Trigonal SrCoAlO6 from first principles

This crystal was built from SrIrGaO6 (P312) by replacing Ir by Co, then rearranging the Ga and Co atoms into a pattern of space group P-31c, then replacing Ga by Al.

How was it computed?
VASP relaxed the cell in r2SCAN, with PBE PAW potentials (O, Al, Co, Sr_sv), a 520 eV cutoff, Gaussian smearing of 0.1 eV. A copy was also relaxed with PBEsol (VASP) and the machine-learned potential PET-OMat-S.

Computing times, on virtual CPUs of a shared Intel Xeon server
Method | k-points | One run
r2SCAN (VASP) | 7×7×3 | not given
PBEsol (VASP) | 7×7×3 | not given
HSE06 (VASP) | 4×4×2 | not given
PET-OMat-S | n/a | under 1 s on 1 CPU
PBEsol+DMFT (w2dynamics) | 8×8×4 | 10 min on 8 CPUs
One run is the wall time to compute the 18-atom cell from scratch, at fixed geometry with those k-points, plus any analysis of its bands, orbitals and charges, which differs between methods. DMFT's k-points and times are for primitive cells, which can have fewer atoms, and one run covers its bands and all the iterations of its loop.

The spins were started parallel, and another order may lie lower.

Where are the atoms?
The crystal is trigonal (P-31c). Its primitive cell in extended XYZ format, in Å:
18
Lattice="4.9033 0 0 -2.4516 4.2464 0 0 0 10.86" pbc="T T T"
O 1.845 0.124 3.741
O 1.845 0.052 9.171
O -0.954 1.668 3.741
O -0.891 1.704 9.171
O 1.56 2.718 3.741
O 1.498 2.755 9.171
O -1.56 2.718 1.689
O -1.498 2.755 7.119
O 3.058 0.124 1.689
O 3.058 0.052 7.119
O 0.954 1.668 1.689
O 0.891 1.704 7.119
Al 0 2.919 2.715
Al 2.452 1.503 8.145
Co 0 2.919 8.145
Co 2.452 1.503 2.715
Sr 0 0.088 0
Sr 0 0.088 5.43

What does the calculation predict?
Method | Formation energy (eV/atom) | Spin moment per atom (μB) | Volume per atom (Å³) | Bulk modulus (GPa)
r2SCAN | −1.793 | 0.44 | 12.56 | n/a
PBEsol | −1.674 | 0.44 | 12.42 | n/a
PET-OMat-S | n/a | n/a | 12.82 | 90

It has no band gap in r2SCAN, and the states at the Fermi level are mainly O p. Dynamical mean-field theory (PBEsol+DMFT in w2dynamics; U = 8.1 eV and J = 0.88 eV on Co d; a static U of 8 eV on O p) describes the paramagnet at 600 K. Such results depend on U and J, and some true Mott insulators stay metals. The paramagnet is a semimetal, or has a gap too narrow to survive at this temperature. It has unscreened d moments of up to 0.9 μB.

What is known of its stability?
At 0 K, PET-OMat-S finds a vibration that is very soft or unstable.